Relaxed structures: ScIn3S6

One point defect at a time was put into ScIn3S6: S vacancy (site 1 of 6); S vacancy (site 5 of 6); In vacancy (site 2 of 3). The perfect cell has 40 atoms. Its lattice was held, and the atoms relaxed.

ScIn3S6 (P21/m), relaxed in PBEsol:
{"group": "P2_1/m", "cell": {"a": 10.575, "b": 3.768, "c": 10.982, "beta": 110.92}, "sites": [["In", "2e", 0.0151, 0.25, 0.2971], ["In", "2e", 0.3333, 0.75, 0.4288], ["In", "2e", 0.4106, 0.25, 0.8331], ["S", "2e", 0.037, 0.25, 0.9067], ["S", "2e", 0.1068, 0.75, 0.4572], ["S", "2e", 0.2314, 0.25, 0.2419], ["S", "2e", 0.2395, 0.75, 0.8087], ["S", "2e", 0.4008, 0.25, 0.0697], ["S", "2e", 0.435, 0.25, 0.6024], ["Sc", "2e", 0.1926, 0.75, 0.0437]]}

A neutral S vacancy (site 1 of 6) in ScIn3S6 (P21/m), 40-atom cell, relaxed in PBEsol:
39
Lattice="0 -7.537 0 10.5747 0 0.0296 -3.9495 3.7685 10.2476" pbc="T T T"
Sc 1.799 -0.943 0.389
Sc 1.833 -4.712 0.46
S 3.917 -6.598 0.76
S 3.917 -2.825 0.76
S 9.798 -4.712 0.875
S 9.845 -0.943 0.999
In 5.669 -4.712 1.611
In 5.582 -0.943 1.727
S 7.342 -6.61 1.952
S 7.342 -2.814 1.952
S 1.32 -6.481 2.575
S 1.32 -2.943 2.575
In -1.218 -6.182 3.483
In -1.218 -3.242 3.483
S 4.374 -0.943 4.049
S 4.613 -4.712 4.064
In 2.124 -4.712 4.252
In 1.746 -0.943 4.35
S -0.739 -0.943 4.621
S 7.363 -2.891 5.553
S 7.363 1.004 5.553
In 4.787 -2.797 5.853
In 4.787 0.91 5.853
S 2.172 -2.865 6.104
S 2.172 0.978 6.104
In 7.769 -0.943 7.087
In 7.604 -4.712 7.297
S 5.231 -0.943 7.659
S 5.094 2.825 7.729
S -0.608 2.825 8.175
S -0.652 -0.943 8.31
In 1.055 -2.837 8.563
In 1.055 0.95 8.563
S -3.154 -2.829 9.237
S -3.154 0.942 9.237
S 2.667 -0.943 9.429
S 2.651 2.825 9.558
Sc 4.854 -2.888 9.879
Sc 4.854 1.001 9.879

A neutral S vacancy (site 5 of 6) in ScIn3S6 (P21/m), 40-atom cell, relaxed in PBEsol:
39
Lattice="0 -7.537 0 10.5747 0 0.0296 -3.9495 3.7685 10.2476" pbc="T T T"
Sc 1.872 -4.711 0.352
Sc 1.901 -0.942 0.49
S 3.933 -6.636 0.713
S 3.933 -2.785 0.713
S 9.916 -4.711 1.005
S 9.835 -0.942 1.027
In 5.764 -0.942 1.503
In 5.506 -4.711 1.752
S 7.322 -6.54 2.052
S 7.322 -2.881 2.052
S 1.525 -6.592 2.484
S 1.525 -2.829 2.484
In -0.971 -2.812 3.062
In -0.971 0.928 3.062
S 4.361 -0.942 3.946
S 4.396 -4.711 4.127
In 1.811 -4.711 4.4
In 1.79 -0.942 4.418
S -0.694 -4.711 4.712
S -0.721 -0.942 4.737
S 7.213 -2.878 5.674
In 4.73 -2.69 5.725
In 4.73 0.806 5.725
S 7.213 0.994 5.674
S 2.222 -2.838 6.202
S 2.222 0.954 6.202
In 7.737 -4.711 7.313
In 7.541 -0.942 7.312
S 5.025 -0.942 7.798
S -0.698 -0.942 8.252
S -0.593 2.826 8.316
In 1.069 -2.796 8.572
In 1.069 0.912 8.572
S -3.316 -2.928 9.224
S -3.316 1.043 9.224
S 3.051 2.826 9.245
S 2.668 -0.942 9.636
Sc 4.723 -2.753 9.997
Sc 4.723 0.869 9.997

A neutral S vacancy (site 5 of 6) in ScIn3S6 (P21/m), 40-atom cell, relaxed in r2SCAN:
39
Lattice="0 -7.6008 0 10.6621 0 -0.0171 -4.0277 3.8004 10.3676" pbc="T T T"
Sc 1.874 -4.751 0.327
Sc 1.897 -0.95 0.501
S 3.983 -6.682 0.691
S 3.983 -2.819 0.691
S 9.979 -4.751 0.968
S 9.899 -0.95 1.022
In 5.79 -0.95 1.5
In 5.57 -4.751 1.738
S 7.365 -6.607 2.066
S 7.365 -2.894 2.066
S 1.528 -6.653 2.547
S 1.528 -2.848 2.547
In -0.987 -2.837 3.1
In -0.987 0.937 3.1
S 4.378 -0.95 3.983
S 4.414 -4.751 4.145
In 1.813 -4.751 4.448
In 1.786 -0.95 4.463
S -0.704 -4.751 4.728
S -0.736 -0.95 4.759
S 7.227 -2.915 5.734
In 4.737 -2.715 5.748
In 4.737 0.815 5.748
S 7.227 1.014 5.734
S 2.217 -2.86 6.251
S 2.217 0.96 6.251
In 7.552 -0.95 7.341
In 7.793 -4.751 7.36
S 5.032 -0.95 7.804
S -0.752 -0.95 8.304
S -0.585 2.85 8.33
In 1.024 -2.808 8.644
In 1.024 0.908 8.644
S -3.371 -2.965 9.323
S -3.371 1.065 9.323
S 3.038 2.85 9.329
S 2.624 -0.95 9.703
Sc 4.719 -2.791 10.1
Sc 4.719 0.89 10.1

A neutral In vacancy (site 2 of 3) in ScIn3S6 (P21/m), 40-atom cell, spin-polarized, relaxed in PBEsol:
39
Lattice="0 -7.537 0 10.5747 0 0.0296 -3.9495 3.7685 10.2476" pbc="T T T"
Sc 2.055 -0.942 0.422
Sc 2.135 -4.711 0.586
S 3.995 -6.667 0.719
S 3.995 -2.754 0.719
S 9.842 -4.711 0.876
S 9.975 -0.942 0.934
In 5.756 -0.942 1.789
S 7.343 -6.461 1.914
S 7.343 -2.961 1.914
S 1.497 -6.59 2.496
S 1.497 -2.831 2.496
In -1.057 -2.78 3.018
In -1.057 0.895 3.018
S 4.321 -4.711 4.043
S 4.374 -0.942 4.124
In 1.793 -4.711 4.429
In 1.807 -0.942 4.397
S -0.735 -4.711 4.618
S -0.697 -0.942 4.696
S 7.176 -2.699 5.69
S 7.176 0.815 5.69
In 4.659 -2.927 5.771
In 4.659 1.043 5.771
S 2.12 -2.822 6.23
S 2.12 0.938 6.23
In 7.567 -4.711 7.136
In -2.832 -0.942 7.381
S 5.144 2.826 7.828
S 4.657 -0.942 7.898
S -0.769 2.826 8.193
S -0.541 -0.942 8.361
In 1.01 -2.919 8.592
In 1.01 1.035 8.592
S 3.042 -0.942 9.211
S -3.152 -2.719 9.325
S -3.152 0.835 9.325
S 2.694 2.826 9.557
Sc 4.793 -2.899 9.9
Sc 4.793 1.015 9.9

A neutral In vacancy (site 2 of 3) in ScIn3S6 (P21/m), 40-atom cell, spin-polarized, relaxed in r2SCAN (doubtful):
39
Lattice="0 -7.6008 0 10.6621 0 -0.0171 -4.0277 3.8004 10.3676" pbc="T T T"
Sc 2.048 -0.95 0.376
Sc 2.228 -4.751 0.595
S 4.041 -6.749 0.685
S 4.041 -2.752 0.685
S 9.866 -4.751 0.861
S 10.045 -0.95 0.915
In 5.829 -0.95 1.753
S 7.399 -6.533 1.916
S 7.399 -2.968 1.916
S 1.496 -6.629 2.56
S 1.496 -2.872 2.56
In -1.08 -2.791 3.07
In -1.08 0.891 3.07
S 4.327 -4.751 4.11
S 4.388 -0.95 4.156
In 1.813 -0.95 4.428
In 1.772 -4.751 4.479
S -0.78 -4.751 4.644
S -0.7 -0.95 4.733
S 7.182 -2.692 5.743
S 7.182 0.791 5.743
In 4.654 -2.944 5.817
In 4.654 1.044 5.817
S 2.1 -2.852 6.281
S 2.1 0.952 6.281
In 7.612 -4.751 7.081
In -2.876 -0.95 7.498
S 5.201 2.85 7.872
S 4.625 -0.95 7.965
S -0.835 2.85 8.236
S -0.54 -0.95 8.39
In 0.964 -2.952 8.656
In 0.964 1.051 8.656
S 3.009 -0.95 9.268
S -3.192 -2.688 9.458
S -3.192 0.788 9.458
S 2.65 2.85 9.59
Sc 4.801 -2.928 9.993
Sc 4.801 1.028 9.993
